Relaxed structures: BeCd3Se4

In BeCd3Se4, a fraction x of the Se atoms was replaced by Te. Every composition used one cell of 8 atoms with 4 of these sites, and the atoms and the lattice relaxed.

BeCd3Se4 (P-43m), relaxed in HSE06 (VASP):
{"group": "P-43m", "cell": {"a": 5.885}, "sites": [["Be", "1a", 0, 0, 0], ["Cd", "3c", 0, 0.5, 0.5], ["Se", "4e", 0.2233, 0.2233, 0.2233]]}

BeCd3Se4 (P-43m), relaxed in PBEsol (VASP):
{"group": "P-43m", "cell": {"a": 5.842}, "sites": [["Be", "1a", 0, 0, 0], ["Cd", "3c", 0, 0.5, 0.5], ["Se", "4e", 0.2236, 0.2236, 0.2236]]}

BeCd3Se4 (P-43m), relaxed in LDA (GPAW):
{"group": "P-43m", "cell": {"a": 5.763}, "sites": [["Be", "1a", 0, 0, 0], ["Cd", "3c", 0, 0.5, 0.5], ["Se", "4e", 0.2246, 0.2246, 0.2246]]}

BeCd3Se4 (P-43m), relaxed in LAK (VASP):
{"group": "P-43m", "cell": {"a": 5.979}, "sites": [["Be", "1a", 0, 0, 0], ["Cd", "3c", 0, 0.5, 0.5], ["Se", "4e", 0.2227, 0.2227, 0.2227]]}

BeCd3Se4 (P-43m), relaxed in r2SCAN-L (VASP):
{"group": "P-43m", "cell": {"a": 5.905}, "sites": [["Be", "1a", 0, 0, 0], ["Cd", "3c", 0, 0.5, 0.5], ["Se", "4e", 0.2228, 0.2228, 0.2228]]}

BeCd3TeSe3 (R3m), relaxed in PBEsol (VASP):
{"group": "R3m", "cell": {"a": 8.373, "c": 10.408}, "sites": [["Be", "3a", 0, 0, 0.9874], ["Cd", "9b", 0.171, 0.342, 0.3389], ["Se", "9b", 0.1838, 0.3675, 0.5908], ["Te", "3a", 0, 0, 0.2233]]}

BeCd3TeSe3 (R3m), relaxed in r2SCAN (VASP):
{"group": "R3m", "cell": {"a": 8.442, "c": 10.494}, "sites": [["Be", "3a", 0, 0, 0.9874], ["Cd", "9b", 0.1712, 0.3424, 0.3389], ["Se", "9b", 0.1839, 0.3679, 0.5906], ["Te", "3a", 0, 0, 0.2241]]}

BeCd3TeSe3 (R3m), relaxed in r2SCAN-L (VASP):
{"group": "R3m", "cell": {"a": 8.454, "c": 10.529}, "sites": [["Be", "3a", 0, 0, 0.9873], ["Cd", "9b", 0.1711, 0.3422, 0.3392], ["Se", "9b", 0.1845, 0.3689, 0.5908], ["Te", "3a", 0, 0, 0.2228]]}

BeCd3Te2Se2 (Cmm2), relaxed in PBEsol (VASP):
{"group": "Cmm2", "cell": {"a": 8.511, "b": 8.651, "c": 6.035}, "sites": [["Be", "2a", 0, 0, 0.9738], ["Cd", "2b", 0, 0.5, 0.9928], ["Cd", "4c", 0.25, 0.25, 0.5198], ["Se", "4d", 0.2253, 0, 0.7728], ["Te", "4e", 0, 0.2251, 0.2241]]}

BeCd3Te2Se2 (Cmm2), relaxed in LDA (GPAW):
{"group": "Cmm2", "cell": {"a": 8.396, "b": 8.523, "c": 5.948}, "sites": [["Be", "2a", 0, 0, 0.9751], ["Cd", "2b", 0, 0.5, 0.9918], ["Cd", "4c", 0.25, 0.25, 0.5194], ["Se", "4d", 0.2262, 0, 0.772], ["Te", "4e", 0, 0.2262, 0.2252]]}

BeCd3Te2Se2 (Cmm2), relaxed in LAK (VASP):
{"group": "Cmm2", "cell": {"a": 8.723, "b": 8.852, "c": 6.206}, "sites": [["Be", "2a", 0, 0, 0.9704], ["Cd", "2b", 0, 0.5, 0.9978], ["Cd", "4c", 0.25, 0.25, 0.5183], ["Se", "4d", 0.224, 0, 0.7741], ["Te", "4e", 0, 0.2237, 0.2235]]}

BeCd3Te2Se2 (Cmm2), relaxed in r2SCAN-L (VASP):
{"group": "Cmm2", "cell": {"a": 8.593, "b": 8.745, "c": 6.099}, "sites": [["Be", "2a", 0, 0, 0.9742], ["Cd", "2b", 0, 0.5, 0.9924], ["Cd", "4c", 0.25, 0.25, 0.5199], ["Se", "4d", 0.2238, 0, 0.7735], ["Te", "4e", 0, 0.2249, 0.2233]]}

BeCd3Te3Se (R3m), relaxed in HSE06 (VASP):
{"group": "R3m", "cell": {"a": 8.823, "c": 10.681}, "sites": [["Be", "3a", 0, 0, 0.0137], ["Cd", "9b", 0.0088, 0.5044, 0.9946], ["Se", "3a", 0, 0, 0.2266], ["Te", "9b", 0.1828, 0.3655, 0.592]]}

BeCd3Te3Se (R3m), relaxed in PBEsol (VASP):
{"group": "R3m", "cell": {"a": 8.748, "c": 10.595}, "sites": [["Be", "3a", 0, 0, 0.0139], ["Cd", "9b", 0.0087, 0.5044, 0.9945], ["Se", "3a", 0, 0, 0.2277], ["Te", "9b", 0.1827, 0.3653, 0.5916]]}

BeCd3Te3Se (R3m), relaxed in r2SCAN-L (VASP):
{"group": "R3m", "cell": {"a": 8.851, "c": 10.701}, "sites": [["Be", "3a", 0, 0, 0.0142], ["Cd", "9b", 0.0084, 0.5042, 0.9942], ["Se", "3a", 0, 0, 0.2267], ["Te", "9b", 0.183, 0.3661, 0.5922]]}

BeCd3Te4 (P-43m), relaxed in HSE06 (VASP):
{"group": "P-43m", "cell": {"a": 6.323}, "sites": [["Be", "1a", 0, 0, 0], ["Cd", "3c", 0, 0.5, 0.5], ["Te", "4e", 0.227, 0.227, 0.227]]}

BeCd3Te4 (P-43m), relaxed in LDA (GPAW):
{"group": "P-43m", "cell": {"a": 6.174}, "sites": [["Be", "1a", 0, 0, 0], ["Cd", "3c", 0, 0.5, 0.5], ["Te", "4e", 0.2286, 0.2286, 0.2286]]}

BeCd3Te4 (P-43m), relaxed in LAK (VASP):
{"group": "P-43m", "cell": {"a": 6.445}, "sites": [["Be", "1a", 0, 0, 0], ["Cd", "3c", 0, 0.5, 0.5], ["Te", "4e", 0.2266, 0.2266, 0.2266]]}

BeCd3Te4 (P-43m), relaxed in r2SCAN-L (VASP):
{"group": "P-43m", "cell": {"a": 6.337}, "sites": [["Be", "1a", 0, 0, 0], ["Cd", "3c", 0, 0.5, 0.5], ["Te", "4e", 0.2268, 0.2268, 0.2268]]}
